Relaxed structures: FePd

Films of FePd with (11-20) faces were cut to different thicknesses. Each has the bulk's composition, and bare surfaces. Indices refer to the conventional cell of the ordered crystal (R-3m). On the cubic axes of the simpler crystal in which Fe and Pd aren't told apart, (11-20) is of the type {110}. The in-plane lattice was held at the bulk's, and all atoms relaxed.

The (11-20) surface of FePd (R-3m), 5.4 Å film, spin-polarized, relaxed in PBEsol (Quantum ESPRESSO):
8
Lattice="4.5618 0 0 -1.5708 4.3623 0 0 0 17.0154" pbc="T T F"
Pd 2.281 0 6.493
Fe -0.785 2.181 6.787
Fe 0 0 7.82
Pd 1.495 2.181 7.799
Pd 2.281 0 9.216
Fe -0.785 2.181 9.196
Fe 0 0 10.228
Pd 1.495 2.181 10.523
